Trigonal Cs3Al2GaBi3H3 from first principles

Cs3Al2GaBi3H3 was built from CsGaBiH (P3m1) by replacing 66.7% of the Ga by Al in an ordered pattern.

Method
Structure relaxed by r2SCAN in our DFT code. Also run on that structure: G0W0@HSE06 (VASP). Relaxed separately: PBEsol (our DFT code).

Computing times, on virtual CPUs of a shared AMD EPYC server
Method | k-points | One run
r2SCAN (our DFT code) | 4×4×4 | 62 s on 1 CPU
PBEsol (our DFT code) | 4×4×4 | 34 s on 1 CPU
HSE06 (our DFT code) | 2×2×2 | 45 s on 1 CPU
HISS+SOC (our DFT code) | 2×2×2 | 2.9 min on 2 CPUs
G0W0@HSE06 (VASP) | 2×2×2 | not given
evGW0@PBEsol (VASP) | 2×2×2 | not given
One run is the wall time to compute the 12-atom cell from scratch, at fixed geometry with those k-points, plus any analysis of its bands, orbitals and charges, which differs between methods. Semilocal runs correct the energies, forces and stresses of HSE06 (our DFT code) and HISS+SOC (our DFT code) for a coarse k-mesh, and a single run's time leaves them out.

The G0W0@HSE06 gap is rough, as its basis and k-mesh aren't fully converged. Spin-orbit coupling is left out of the properties listed below, though the crystal holds Bi.

Structure
data_Cs3Al2GaBi3H3
_symmetry_space_group_name_H-M 'R3'
_symmetry_Int_Tables_number 146
_cell_length_a 7.917
_cell_length_b 7.917
_cell_length_c 20.121
_cell_angle_alpha 90
_cell_angle_beta 90
_cell_angle_gamma 120
loop_
_atom_site_label
_atom_site_fract_x
_atom_site_fract_y
_atom_site_fract_z
H1 0 0 0.9465
H2 0 0 0.6132
H3 0 0 0.279
Al1 0 0 0.8647
Al2 0 0 0.5314
Ga1 0 0 0.198
Cs1 0.3331 0.3344 0.0026
Bi1 0.3325 0.0001 0.152

Cs has 3 H at 2.87 to 2.88 Å.

Stability
At 0 K, PBEsol finds no imaginary vibration at the zone centre.

Properties
Band gap (eV): r2SCAN gives 0.59, G0W0@HSE06 gives 1.09, PBEsol gives 0.32
Formation energy (eV/atom): r2SCAN gives −0.371, PBEsol gives −0.281
Volume per atom (Å³): r2SCAN gives 30.34, PBEsol gives 29.23
Bulk modulus (GPa): r2SCAN gives 24, PBEsol gives 24
Harmonic-mean electron mass (m_e): r2SCAN gives 0.051, PBEsol gives 0.032
Harmonic-mean hole mass (m_e): PBEsol gives 0.06

In r2SCAN the gap is direct in this ordered cell; the valence edge is mainly Bi p. The self-consistent evGW0@PBEsol in the program VASP gives a band gap of 0.85 eV.